WMoRu5Rh (Amm2)

WMoRu5Rh was built from WMoRu5Ag (Amm2; itself made from MoRu3 by substitution) by replacing Ag by Rh.

Structure relaxed by r2SCAN in a DFT program. Relaxed separately: PBEsol.

Computing times, on virtual CPUs of a shared AMD EPYC server
Method | k-points | One run
r2SCAN | 9×9×9 | 2.4 min on 1 CPU
PBEsol | 9×9×9 | 2 min on 1 CPU
r2SCAN+SOC | 9×9×9 | 2 min on 4 CPUs
HSE06 | 7×7×7 | 77 s on 6 CPUs
HISS+SOC | 7×7×7 | 4.5 min on 16 CPUs
One run is the wall time to compute the 8-atom cell from scratch, at fixed geometry with those k-points, plus any analysis of its bands, orbitals and charges, which differs between methods.

The resistivity is only the part that phonons cause in a perfect, ordered crystal, by the Boltzmann equation with harmonic phonons and no thermal expansion. In tests, half of 74 compounds measured 1.1 to 2 times r2SCAN's value, or 1.2 to 2.1 times PBEsol's, in part from their defects. A quarter measured more, carbides often several times as much, and a few about a third less than was computed. Spin-orbit coupling is left out, and can matter with W: in tests with Ta, W, Re, Ir and Pt, leaving it out put the resistivity 4 to 36% low. The mean over directions is the inverse of the mean conductivity, and is near a polycrystal's value.

The crystal is orthorhombic (Amm2). Its primitive cell in POSCAR format:
WMoRu5Rh
1.0
4.3328 0 0
0 2.7329 4.7297
0 -2.7329 4.7297
Mo Ru Rh W
1 5 1 1
Direct
0 0.6642 0.6642
0.5 0.8314 0.3335
0.5 0.3335 0.8314
0.5 0.8328 0.8328
0 0.1716 0.6661
0 0.6661 0.1716
0 0.1656 0.1656
0.5 0.3349 0.3349

At 0 K, r2SCAN finds no imaginary vibration in a supercell of 96 atoms.

Formation energy (eV/atom): r2SCAN gives −0.113, PBEsol gives −0.118
Volume per atom (Å³): r2SCAN gives 14.00, PBEsol gives 13.81
Resistivity from phonons at 300 K (mean over directions), in μΩ cm: r2SCAN gives 17.2, PBEsol gives 17.0
Bulk modulus (GPa): PBEsol gives 331

It has no band gap in r2SCAN, and the states at the Fermi level are mainly Ru d. It has none in HSE06 or HISS+SOC either.